Cs2LaTa2O8 (P4/mmm)

The starting structure is that of Rb2LaNb2O8 (P4/mmm), with Rb replaced by Cs and Nb replaced by Ta.

How was it computed?
Structure relaxed by PBE in the program VASP. Relaxed separately: the machine-learned potential MACE-MPA-0.

Computing times, on virtual CPUs of a shared server
Method | k-points | One run
PBE (VASP) | 9×9×2 | 2.9 min on 2 CPUs
r2SCAN (VASP) | 9×9×2 | 15 min on 2 CPUs
MACE-MPA-0 | n/a | under 1 s on 1 CPU
One run is the wall time to compute the 13-atom cell from scratch, at fixed geometry with those k-points, plus any analysis of its bands, orbitals and charges, which differs between methods.

A machine-learned potential finds that this structure, once disturbed, distorts and gains at least 7 meV per atom. The density of states is a broadened average over interpolated bands, and can be 20% or more from the value at the Fermi level itself. The orbitals' densities at the program's own Fermi level add up to more than the PBE density of states. Two such values in three are over 10% too low, and some by half. The k-mesh alone can make changes of about 3% in the density of states, so its trend here is hardly resolved. A review of the runs doubts the density of states, as the average over energy may be far from the value at the Fermi level itself, and can even change the other way.

Where are the atoms?
The crystal is tetragonal (P4/mmm). Its primitive cell in JSON:
{"lattice_angstrom": [[3.916, 0.0, 0.0], [0.0, 0.0, -3.916], [0.0, 15.4044, 0.0]], "species": ["O", "O", "O", "O", "O", "O", "O", "O", "Cs", "Cs", "La", "Ta", "Ta"], "fractional": [[0.5, 0.5, 0.5], [0.5, 0.5, 0.7347], [0.5, 0.5, 0.2653], [0.5, 0.5, 0.0], [0.5, 0.0, 0.8793], [0.0, 0.5, 0.8793], [0.5, 0.0, 0.1207], [0.0, 0.5, 0.1207], [0.0, 0.0, 0.6241], [0.0, 0.0, 0.3759], [0.0, 0.0, 0.0], [0.5, 0.5, 0.8517], [0.5, 0.5, 0.1483]]}

What is known of its stability?
At 0 K, MACE-MPA-0 finds almost no stiffness against one strain.

What does the calculation predict?
Property | Method and value
Formation energy (eV/atom) | PBE gives −2.556, MACE-MPA-0 gives −2.737
Volume per atom (Å³) | PBE gives 18.17, MACE-MPA-0 gives 17.99
Density of states within 0.4 eV of E_F (states/eV per atom) | PBE gives 0.38

It has no band gap in PBE, and the states at the Fermi level are mainly O p.